Relaxed structures: ZrTi3Si3Ge

Biaxial strain was applied to ZrTi3Si3Ge in the (001) plane. Positive strain is tensile. Indices refer to the conventional cell of the ordered crystal (Pm). The atoms and the rest of the lattice relaxed, so that the only stress is the imposed one.

ZrTi3Si3Ge (Pm), -0.75% biaxial strain in the (001) plane, relaxed in PBE (VASP):
{"group": "Pm", "cell": {"a": 5.091, "b": 3.688, "c": 6.763, "beta": 90.62}, "sites": [["Ge", "1b", 0.0456, 0.5, 0.2829], ["Si", "1a", 0.3595, 0, 0.2001], ["Si", "1a", 0.5572, 0, 0.712], ["Si", "1b", 0.8376, 0.5, 0.8037], ["Ti", "1a", 0.827, 0, 0.066], ["Ti", "1b", 0.3278, 0.5, 0.9261], ["Ti", "1b", 0.5679, 0.5, 0.4315], ["Zr", "1a", 0.0713, 0, 0.5776]]}

ZrTi3Si3Ge (Pm), -1.5% biaxial strain in the (001) plane, relaxed in PBE (VASP):
{"group": "Pm", "cell": {"a": 5.052, "b": 3.66, "c": 6.81, "beta": 90.59}, "sites": [["Ge", "1b", 0.0447, 0.5, 0.2825], ["Si", "1a", 0.3604, 0, 0.2006], ["Si", "1a", 0.5565, 0, 0.7126], ["Si", "1b", 0.8386, 0.5, 0.8035], ["Ti", "1a", 0.8275, 0, 0.0646], ["Ti", "1b", 0.3275, 0.5, 0.9272], ["Ti", "1b", 0.5678, 0.5, 0.4328], ["Zr", "1a", 0.0711, 0, 0.5764]]}

ZrTi3Si3Ge (Pm), -2.25% biaxial strain in the (001) plane, relaxed in PBE (VASP):
{"group": "Pm", "cell": {"a": 5.014, "b": 3.632, "c": 6.86, "beta": 90.57}, "sites": [["Ge", "1b", 0.0437, 0.5, 0.282], ["Si", "1a", 0.3613, 0, 0.2011], ["Si", "1a", 0.5556, 0, 0.7133], ["Si", "1b", 0.8397, 0.5, 0.8031], ["Ti", "1a", 0.8279, 0, 0.063], ["Ti", "1b", 0.3274, 0.5, 0.9283], ["Ti", "1b", 0.5677, 0.5, 0.4342], ["Zr", "1a", 0.0709, 0, 0.575]]}

ZrTi3Si3Ge (Pm), -2.25% biaxial strain in the (001) plane, other dimensions held, relaxed in PBE (VASP):
{"group": "Pm", "cell": {"a": 5.014, "b": 3.632, "c": 6.717, "beta": 90.62}, "sites": [["Ge", "1b", 0.0453, 0.5, 0.2822], ["Si", "1a", 0.3602, 0, 0.2005], ["Si", "1a", 0.5564, 0, 0.7126], ["Si", "1b", 0.8382, 0.5, 0.8037], ["Ti", "1a", 0.8272, 0, 0.0655], ["Ti", "1b", 0.3276, 0.5, 0.9268], ["Ti", "1b", 0.5682, 0.5, 0.4321], ["Zr", "1a", 0.0709, 0, 0.5766]]}
